Relaxed structures: GeSiO4

In GeSiO4, a fraction x of the Si atoms was replaced by Ti. Every composition used one cell of 12 atoms with 2 of these sites, and the atoms and the lattice relaxed.

GeSiO4 (Pmmm), relaxed in HSE06 (VASP):
{"group": "Pmmm", "cell": {"a": 2.764, "b": 6.072, "c": 6.087}, "sites": [["Ge", "1a", 0, 0, 0], ["Ge", "1d", 0.5, 0, 0.5], ["O", "2o", 0.5, 0.2035, 0], ["O", "2p", 0.5, 0.3148, 0.5], ["O", "2q", 0, 0, 0.3043], ["O", "2r", 0, 0.5, 0.192], ["Si", "1f", 0.5, 0.5, 0], ["Si", "1g", 0, 0.5, 0.5]]}

GeSiO4 (Pmmm), relaxed in PBEsol (GPAW):
{"group": "Pmmm", "cell": {"a": 2.794, "b": 6.114, "c": 6.134}, "sites": [["Ge", "1a", 0, 0, 0], ["Ge", "1d", 0.5, 0, 0.5], ["O", "2o", 0.5, 0.2037, 0], ["O", "2p", 0.5, 0.3147, 0.5], ["O", "2q", 0, 0, 0.3041], ["O", "2r", 0, 0.5, 0.1921], ["Si", "1f", 0.5, 0.5, 0], ["Si", "1g", 0, 0.5, 0.5]]}

Ge2TiSiO8 (Pmmm), relaxed in PBEsol (GPAW):
{"group": "Pmmm", "cell": {"a": 2.843, "b": 6.261, "c": 6.31}, "sites": [["Ge", "1a", 0, 0, 0], ["Ge", "1f", 0.5, 0.5, 0], ["O", "2m", 0, 0.3057, 0], ["O", "2n", 0, 0.2089, 0.5], ["O", "2s", 0.5, 0, 0.192], ["O", "2t", 0.5, 0.5, 0.3151], ["Si", "1g", 0, 0.5, 0.5], ["Ti", "1d", 0.5, 0, 0.5]]}

GeTiO4 (Pmmm), relaxed in HSE06 (VASP):
{"group": "Pmmm", "cell": {"a": 2.897, "b": 6.381, "c": 6.382}, "sites": [["Ge", "1a", 0, 0, 0], ["Ge", "1f", 0.5, 0.5, 0], ["O", "2m", 0, 0.307, 0], ["O", "2n", 0, 0.195, 0.5], ["O", "2s", 0.5, 0, 0.1892], ["O", "2t", 0.5, 0.5, 0.3], ["Ti", "1d", 0.5, 0, 0.5], ["Ti", "1g", 0, 0.5, 0.5]]}

GeTiO4 (Pmmm), relaxed in PBEsol (GPAW):
{"group": "Pmmm", "cell": {"a": 2.908, "b": 6.409, "c": 6.417}, "sites": [["Ge", "1a", 0, 0, 0], ["Ge", "1f", 0.5, 0.5, 0], ["O", "2m", 0, 0.3063, 0], ["O", "2n", 0, 0.1953, 0.5], ["O", "2s", 0.5, 0, 0.1905], ["O", "2t", 0.5, 0.5, 0.3001], ["Ti", "1d", 0.5, 0, 0.5], ["Ti", "1g", 0, 0.5, 0.5]]}
